Relaxed structures: SrF2

Films of SrF2 with (110) faces were cut to different thicknesses. Each has the bulk's composition, and bare surfaces. The in-plane lattice was held at the bulk's, and all atoms relaxed.

The (110) surface of SrF2 (Fm-3m), 4.1 Å film, relaxed in PBEsol:
6
Lattice="4.0714 0 0 0 5.7578 0 0 0 15.0474" pbc="T T F"
F 0 1.533 6.49
F 0 4.225 6.49
Sr 2.036 2.879 6.772
Sr 0 0 8.275
F 2.036 1.346 8.558
F 2.036 4.412 8.558

The (110) surface of SrF2 (Fm-3m), 6.1 Å film, relaxed in PBEsol:
9
Lattice="4.0714 0 0 0 5.7578 0 0 0 17.0948" pbc="T T F"
F 0 1.522 6.547
F 0 4.236 6.547
Sr 2.036 2.879 6.633
Sr 0 0 8.547
F 2.036 1.442 8.547
F 2.036 4.316 8.547
F 0 1.522 10.548
Sr 2.036 2.879 10.462
F 0 4.236 10.548

The (110) surface of SrF2 (Fm-3m), 8.2 Å film, relaxed in PBEsol:
12
Lattice="4.0714 0 0 0 5.7578 0 0 0 19.1422" pbc="T T F"
F 0 1.524 6.534
F 0 4.233 6.534
Sr 2.036 2.879 6.695
Sr 0 0 8.448
F 2.036 1.437 8.589
F 2.036 4.321 8.589
F 0 1.442 10.553
F 0 4.316 10.553
Sr 2.036 2.879 10.694
Sr 0 0 12.448
F 2.036 1.354 12.608
F 2.036 4.403 12.608

The (110) surface of SrF2 (Fm-3m), 10.2 Å film, relaxed in PBEsol:
15
Lattice="4.0714 0 0 0 5.7578 0 0 0 21.1896" pbc="T T F"
F 0 1.523 6.547
F 0 4.235 6.547
Sr 2.036 2.879 6.673
Sr 0 0 8.496
F 2.036 1.438 8.574
F 2.036 4.32 8.574
F 0 1.436 10.595
Sr 2.036 2.879 10.595
F 0 4.322 10.595
F 2.036 1.438 12.615
F 2.036 4.32 12.615
Sr 0 0 12.693
Sr 2.036 2.879 14.516
F 0 1.523 14.642
F 0 4.235 14.642
